Computed properties of InAl3P2Sb2 (P3m1)

The starting structure is that of AlP (P6_3mc), with 1/2 of the P replaced by Sb and 1/4 of the Al replaced by In in one ordered arrangement.

HSE06: hybrid DFT (our DFT code), gave the structure
r2SCAN: meta-GGA DFT (our DFT code), relaxed for itself
r2SCAN+D3(BJ)+SOC: meta-GGA DFT (our DFT code), at the HSE06 geometry

Computing times, on virtual CPUs of a shared AMD EPYC server
Method | k-points | One run
HSE06 (our DFT code) | 8×8×2 | 75 s on 2 CPUs
HSE06 (VASP) | 6×6×2 | not given
r2SCAN (our DFT code) | 8×8×2 | 31 s on 1 CPU
r2SCAN+D3(BJ)+SOC (our DFT code) | 8×8×2 | 65 s on 1 CPU
SCAN+rVV10 (VASP) | 8×8×2 | not given
HISS+SOC (our DFT code) | 6×6×2 | 3.1 min on 6 CPUs
One run is the wall time to compute the 8-atom cell from scratch, at fixed geometry with those k-points, plus any analysis of its bands, orbitals and charges, which differs between methods. Semilocal runs correct the energies, forces and stresses of HSE06 (VASP) and HISS+SOC (our DFT code) for a coarse k-mesh, and a single run's time leaves them out.

The formation energy's elemental references include orthorhombic P.

{"space_group": "P3m1 (No. 156)", "abc_angstrom": [4.179, 4.179, 13.78], "angles": [90, 90, 120], "sites": [["Al", "1b", 0.3333, 0.6667, 0.0006], ["Al", "1c", 0.6667, 0.3333, 0.2659], ["Al", "1c", 0.6667, 0.3333, 0.7351], ["P", "1c", 0.6667, 0.3333, 0.4381], ["P", "1b", 0.3333, 0.6667, 0.6873], ["In", "1b", 0.3333, 0.6667, 0.5005], ["Sb", "1b", 0.3333, 0.6667, 0.1936], ["Sb", "1c", 0.6667, 0.3333, 0.9288]]}

Band gap (eV): HSE06 gives 0.97, r2SCAN gives 0.69, r2SCAN+D3(BJ)+SOC gives 0.50
Formation energy (eV/atom): HSE06 gives −0.348, r2SCAN gives −0.351
Volume per atom (Å³): HSE06 gives 26.05, r2SCAN gives 26.14
Harmonic-mean electron mass (m_e): r2SCAN gives 0.227, r2SCAN+D3(BJ)+SOC gives 0.227

In HSE06 the gap is nearly direct; the valence edge is mainly Sb p; the conduction edge is mainly Al s, P s and In s. PBEsol in our DFT code disagrees on the formation energy, giving −0.200 eV/atom. Local-orbital LDA in the program CP2K disagrees on the band gap, giving 0.24 eV.

At 0 K, PBEsol in our DFT code finds no imaginary vibration at the zone centre.